Relaxed structures: Mo4S3SeTe4

In Mo4S3SeTe4, every Mo atom was replaced by Ti, Sn, Re or Pt. Each began in the structure of Mo4S3SeTe4, and the atoms and the lattice relaxed within its symmetry.

Mo4S3SeTe4 (P3m1), relaxed in r2SCAN+rVV10 (VASP):
{"group": "P3m1", "cell": {"a": 3.365, "c": 26.826}, "sites": [["Mo", "1b", "1/3", "2/3", 0.1235], ["Mo", "1b", "1/3", "2/3", 0.6279], ["Mo", "1c", "2/3", "1/3", 0.3709], ["Mo", "1c", "2/3", "1/3", 0.8756], ["S", "1b", "1/3", "2/3", 0.3155], ["S", "1b", "1/3", "2/3", 0.8197], ["S", "1b", "1/3", "2/3", 0.9315], ["Se", "1b", "1/3", "2/3", 0.4326], ["Te", "1c", "2/3", "1/3", 0.0537], ["Te", "1c", "2/3", "1/3", 0.1932], ["Te", "1c", "2/3", "1/3", 0.5583], ["Te", "1c", "2/3", "1/3", 0.6975]]}

Mo4S3SeTe4 (P3m1), relaxed in vdW-DF2 (VASP):
{"group": "P3m1", "cell": {"a": 3.512, "c": 27.929}, "sites": [["Mo", "1b", "1/3", "2/3", 0.1233], ["Mo", "1b", "1/3", "2/3", 0.6284], ["Mo", "1c", "2/3", "1/3", 0.3702], ["Mo", "1c", "2/3", "1/3", 0.8758], ["S", "1b", "1/3", "2/3", 0.3164], ["S", "1b", "1/3", "2/3", 0.8213], ["S", "1b", "1/3", "2/3", 0.9303], ["Se", "1b", "1/3", "2/3", 0.4308], ["Te", "1c", "2/3", "1/3", 0.0551], ["Te", "1c", "2/3", "1/3", 0.1915], ["Te", "1c", "2/3", "1/3", 0.5603], ["Te", "1c", "2/3", "1/3", 0.6966]]}

Ti4S3SeTe4 (P3m1), relaxed in r2SCAN+rVV10 (VASP):
{"group": "P3m1", "cell": {"a": 3.542, "c": 26.146}, "sites": [["S", "1b", "1/3", "2/3", 0.3167], ["S", "1b", "1/3", "2/3", 0.8202], ["S", "1b", "1/3", "2/3", 0.9311], ["Se", "1b", "1/3", "2/3", 0.4325], ["Te", "1c", "2/3", "1/3", 0.0528], ["Te", "1c", "2/3", "1/3", 0.1933], ["Te", "1c", "2/3", "1/3", 0.5582], ["Te", "1c", "2/3", "1/3", 0.6986], ["Ti", "1b", "1/3", "2/3", 0.123], ["Ti", "1b", "1/3", "2/3", 0.6284], ["Ti", "1c", "2/3", "1/3", 0.3696], ["Ti", "1c", "2/3", "1/3", 0.8757]]}

Ti4S3SeTe4 (P3m1), relaxed in rev-vdW-DF2 (VASP):
{"group": "P3m1", "cell": {"a": 3.492, "c": 26.07}, "sites": [["S", "1b", "1/3", "2/3", 0.3158], ["S", "1b", "1/3", "2/3", 0.8197], ["S", "1b", "1/3", "2/3", 0.932], ["Se", "1b", "1/3", "2/3", 0.4333], ["Te", "1c", "2/3", "1/3", 0.0504], ["Te", "1c", "2/3", "1/3", 0.1952], ["Te", "1c", "2/3", "1/3", 0.5562], ["Te", "1c", "2/3", "1/3", 0.7011], ["Ti", "1b", "1/3", "2/3", 0.1227], ["Ti", "1b", "1/3", "2/3", 0.6286], ["Ti", "1c", "2/3", "1/3", 0.3693], ["Ti", "1c", "2/3", "1/3", 0.8758]]}

Ti4S3SeTe4 (P3m1), relaxed in vdW-DF2 (VASP):
{"group": "P3m1", "cell": {"a": 3.688, "c": 27.098}, "sites": [["S", "1b", "1/3", "2/3", 0.3182], ["S", "1b", "1/3", "2/3", 0.8214], ["S", "1b", "1/3", "2/3", 0.9298], ["Se", "1b", "1/3", "2/3", 0.4315], ["Te", "1c", "2/3", "1/3", 0.0543], ["Te", "1c", "2/3", "1/3", 0.1913], ["Te", "1c", "2/3", "1/3", 0.5603], ["Te", "1c", "2/3", "1/3", 0.6972], ["Ti", "1b", "1/3", "2/3", 0.1227], ["Ti", "1b", "1/3", "2/3", 0.6288], ["Ti", "1c", "2/3", "1/3", 0.3688], ["Ti", "1c", "2/3", "1/3", 0.8757]]}

Sn4S3SeTe4 (P3m1), unstable to distortion according to a learned potential, relaxed in r2SCAN+rVV10 (VASP):
{"group": "P3m1", "cell": {"a": 3.925, "c": 24.012}, "sites": [["S", "1b", "1/3", "2/3", 0.3103], ["S", "1b", "1/3", "2/3", 0.8124], ["S", "1b", "1/3", "2/3", 0.9481], ["Se", "1b", "1/3", "2/3", 0.4518], ["Sn", "1b", "1/3", "2/3", 0.1207], ["Sn", "1b", "1/3", "2/3", 0.6263], ["Sn", "1c", "2/3", "1/3", 0.3727], ["Sn", "1c", "2/3", "1/3", 0.8766], ["Te", "1c", "2/3", "1/3", 0.0378], ["Te", "1c", "2/3", "1/3", 0.1991], ["Te", "1c", "2/3", "1/3", 0.5407], ["Te", "1c", "2/3", "1/3", 0.7036]]}

Sn4S3SeTe4 (P3m1), unstable to distortion according to a learned potential, relaxed in rev-vdW-DF2 (VASP):
{"group": "P3m1", "cell": {"a": 3.954, "c": 23.847}, "sites": [["S", "1b", "1/3", "2/3", 0.3069], ["S", "1b", "1/3", "2/3", 0.8098], ["S", "1b", "1/3", "2/3", 0.9495], ["Se", "1b", "1/3", "2/3", 0.4517], ["Sn", "1b", "1/3", "2/3", 0.1217], ["Sn", "1b", "1/3", "2/3", 0.6279], ["Sn", "1c", "2/3", "1/3", 0.371], ["Sn", "1c", "2/3", "1/3", 0.8756], ["Te", "1c", "2/3", "1/3", 0.0367], ["Te", "1c", "2/3", "1/3", 0.2018], ["Te", "1c", "2/3", "1/3", 0.5404], ["Te", "1c", "2/3", "1/3", 0.7071]]}

Pt4S3SeTe4 (P3m1), unstable to distortion according to a learned potential, relaxed in rev-vdW-DF2 (VASP):
{"group": "P3m1", "cell": {"a": 3.657, "c": 22.804}, "sites": [["Pt", "1b", "1/3", "2/3", 0.1237], ["Pt", "1b", "1/3", "2/3", 0.6285], ["Pt", "1c", "2/3", "1/3", 0.3706], ["Pt", "1c", "2/3", "1/3", 0.8759], ["S", "1b", "1/3", "2/3", 0.3108], ["S", "1b", "1/3", "2/3", 0.8168], ["S", "1b", "1/3", "2/3", 0.9341], ["Se", "1b", "1/3", "2/3", 0.4351], ["Te", "1c", "2/3", "1/3", 0.0487], ["Te", "1c", "2/3", "1/3", 0.1986], ["Te", "1c", "2/3", "1/3", 0.5536], ["Te", "1c", "2/3", "1/3", 0.7037]]}

Pt4S3SeTe4 (P3m1), unstable to distortion according to a learned potential, relaxed in vdW-DF2 (VASP):
{"group": "P3m1", "cell": {"a": 3.848, "c": 24.132}, "sites": [["Pt", "1b", "1/3", "2/3", 0.1239], ["Pt", "1b", "1/3", "2/3", 0.6289], ["Pt", "1c", "2/3", "1/3", 0.3707], ["Pt", "1c", "2/3", "1/3", 0.8761], ["S", "1b", "1/3", "2/3", 0.3121], ["S", "1b", "1/3", "2/3", 0.8193], ["S", "1b", "1/3", "2/3", 0.9323], ["Se", "1b", "1/3", "2/3", 0.4318], ["Te", "1c", "2/3", "1/3", 0.0525], ["Te", "1c", "2/3", "1/3", 0.1948], ["Te", "1c", "2/3", "1/3", 0.5574], ["Te", "1c", "2/3", "1/3", 0.7001]]}

Ti4S3SeTe4 (P3m1), held on the lattice of Mo4S3SeTe4, spin-polarized, relaxed in r2SCAN+rVV10 (VASP):
{"group": "P3m1", "cell": {"a": 3.365, "c": 26.827}, "sites": [["S", "1b", "1/3", "2/3", 0.3159], ["S", "1b", "1/3", "2/3", 0.8205], ["S", "1b", "1/3", "2/3", 0.9314], ["Se", "1b", "1/3", "2/3", 0.4319], ["Te", "1c", "2/3", "1/3", 0.0494], ["Te", "1c", "2/3", "1/3", 0.1969], ["Te", "1c", "2/3", "1/3", 0.5547], ["Te", "1c", "2/3", "1/3", 0.7023], ["Ti", "1b", "1/3", "2/3", 0.1231], ["Ti", "1b", "1/3", "2/3", 0.6285], ["Ti", "1c", "2/3", "1/3", 0.3695], ["Ti", "1c", "2/3", "1/3", 0.8759]]}

Ti4S3SeTe4 (P3m1), held on the lattice of Mo4S3SeTe4, spin-polarized, relaxed in rev-vdW-DF2 (VASP):
{"group": "P3m1", "cell": {"a": 3.359, "c": 26.576}, "sites": [["S", "1b", "1/3", "2/3", 0.3152], ["S", "1b", "1/3", "2/3", 0.8195], ["S", "1b", "1/3", "2/3", 0.932], ["Se", "1b", "1/3", "2/3", 0.4332], ["Te", "1c", "2/3", "1/3", 0.0483], ["Te", "1c", "2/3", "1/3", 0.1971], ["Te", "1c", "2/3", "1/3", 0.5546], ["Te", "1c", "2/3", "1/3", 0.7032], ["Ti", "1b", "1/3", "2/3", 0.1226], ["Ti", "1b", "1/3", "2/3", 0.6289], ["Ti", "1c", "2/3", "1/3", 0.3695], ["Ti", "1c", "2/3", "1/3", 0.8758]]}
